Crystal record: Bi4SnSiO10 (Cm)

This crystal was derived from Bi2SiO5 (Cmc21) by replacing 50% of the Si by Sn in an ordered pattern.

The geometry is from r2SCAN (VASP, 520 eV cutoff) under symmetry constraints. Single-point runs followed with G0W0@HSE06 (VASP). Values from PBEsol (VASP) follow a separate relaxation.

Computing times, on virtual CPUs of a shared Intel Xeon server
Method | k-points | One run
r2SCAN (VASP) | 5×5×5 | 3.7 min on 12 CPUs
PBEsol (VASP) | 5×5×5 | 3.6 min on 4 CPUs
SCAN (VASP) | 5×5×5 | 5.3 min on 8 CPUs
TASK (VASP) | 5×5×5 | 3.3 min on 8 CPUs
HSE06 (VASP) | 3×3×3 | 17 min on 16 CPUs
G0W0@HSE06 (VASP) | 2×2×2 | 43 min on 16 CPUs
evGW@r2SCAN (VASP) | 2×2×2 | 18 min on 16 CPUs
One run is the wall time to compute the 16-atom cell from scratch, at fixed geometry with those k-points, plus any analysis of its bands, orbitals and charges, which differs between methods.

The G0W0@HSE06 gap is rough, as its basis and k-mesh aren't fully converged. Spin-orbit coupling is left out of the properties listed below, though the crystal holds Bi. Optical values are for the mean permittivity over polarisations, from direct transitions, broadened by 0.1 eV or more, and lack excitons, local fields and phonons. They have a k-mesh of their own (8×8×8), which can leave them a few per cent off. For G0W0@HSE06 they come from the transitions of r2SCAN, all moved by the difference between the direct gaps, which can jump by a few tenths of an eV where that gap changes its k-point or its bands. The onset of absorption is not the band gap. In tests on known crystals, it was typically 23% too low in PBEsol and 8% too low in r2SCAN.

The crystal is monoclinic (Cm). Its primitive cell in extended XYZ format, in Å:
16
Lattice="7.9916 -2.7663 -0.0294 7.9916 2.7663 0.0294 0 0.0568 5.4507" pbc="T T T"
O 7.992 0.328 1.129
O 7.992 -0.57 4.121
O 9.692 1.907 3.263
O 6.613 -1.885 0.59
O 6.291 1.907 3.263
O 9.37 -1.885 0.59
O 12.039 0.233 4.271
O 3.955 -0.004 1.504
O 3.944 0.233 4.271
O 12.028 -0.004 1.504
Sn 7.992 1.05 2.961
Si 7.992 -1.095 0.264
Bi 10.715 1.594 0.03
Bi 5.308 -1.528 2.686
Bi 5.268 1.594 0.03
Bi 10.675 -1.528 2.686

At 0 K, the machine-learned potential SevenNet-0+D3(BJ) finds no imaginary vibration in a supercell of 32 atoms.

Property | r2SCAN | G0W0@HSE06 | PBEsol
Band gap (eV) | 2.72 | 3.93 | 2.03
Formation energy (eV/atom) | −1.723 | n/a | −1.656
Volume per atom (Å³) | 15.06 | n/a | 14.72
Onset of strong absorption (10 per μm), in eV | 3.79 | 4.87 | 3.19

In r2SCAN the gap is indirect; the valence edge is mainly O p. evGW@r2SCAN tends to overestimate gaps. The self-consistent evGW@r2SCAN in the program VASP gives a band gap of 3.90 eV.